Pb2SnS2Te (P-3m1)

The starting structure is that of PbS (Fm-3m), with 1/3 of the S replaced by Te and 1/3 of the Pb replaced by Sn in one ordered arrangement.

How was it computed?
Structure relaxed by r2SCAN in the program VASP. Also run on that structure: the hybrid HSE06 (VASP). Relaxed separately: PBEsol (VASP) and the machine-learned potential PET-OMAD-S.

Computing times, on virtual CPUs of a shared AMD EPYC server
Method | k-points | One run
r2SCAN (VASP) | 10×10×4 | not given
r2SCAN (GPAW) | 10×10×4 | 1.9 min on 8 CPUs
PBEsol (VASP) | 10×10×4 | not given
TPSS (VASP) | 10×10×4 | not given
TASK (VASP) | 10×10×4 | not given
TPSSh (VASP) | 4×4×2 | not given
HSE06 (VASP) | 10×10×4 | not given
PET-OMAD-S | n/a | under 1 s on 1 CPU
One run is the wall time to compute the 6-atom cell from scratch, at fixed geometry with those k-points, plus any analysis of its bands, orbitals and charges, which differs between methods. HSE06 (VASP) takes its exact exchange from every second k-point along each axis. Semilocal runs correct the energies, forces and stresses of TPSSh (VASP) for a coarse k-mesh, and a single run's time leaves them out.

Spin-orbit coupling is left out of the properties listed below, though the crystal holds Pb and Te. The formation energy's elemental references include the S8 molecule.

Where are the atoms?
The crystal is trigonal (P-3m1). Its primitive cell in extended XYZ format, in Å:
6
Lattice="4.319 0 0 -2.1595 3.7403 0 0 0 10.5603" pbc="T T T"
S 2.159 1.247 1.577
S 0 2.494 8.983
Sn 0 0 0
Te 0 0 5.28
Pb 2.159 1.247 7.312
Pb 0 2.494 3.249

Sn has 6 S at 2.95 Å.

What does the calculation predict?
Band gap (eV): r2SCAN gives 0.44, HSE06 gives 0.60, PBEsol gives 0.00
Formation energy (eV/atom): r2SCAN gives −0.498, PBEsol gives −0.436, PET-OMAD-S gives −0.442
Volume per atom (Å³): r2SCAN gives 28.43, PBEsol gives 27.32, PET-OMAD-S gives 27.34
Bulk modulus (GPa): PET-OMAD-S gives 51

In r2SCAN the gap is direct; the valence edge is mainly S p and Pb s; the conduction edge is mainly Pb p and Sn p. TASK in the program VASP disagrees on the band gap, giving 1.02 eV.

What is known of its stability?
At 0 K, PET-OMAD-S finds no imaginary vibration in a supercell of 24 atoms.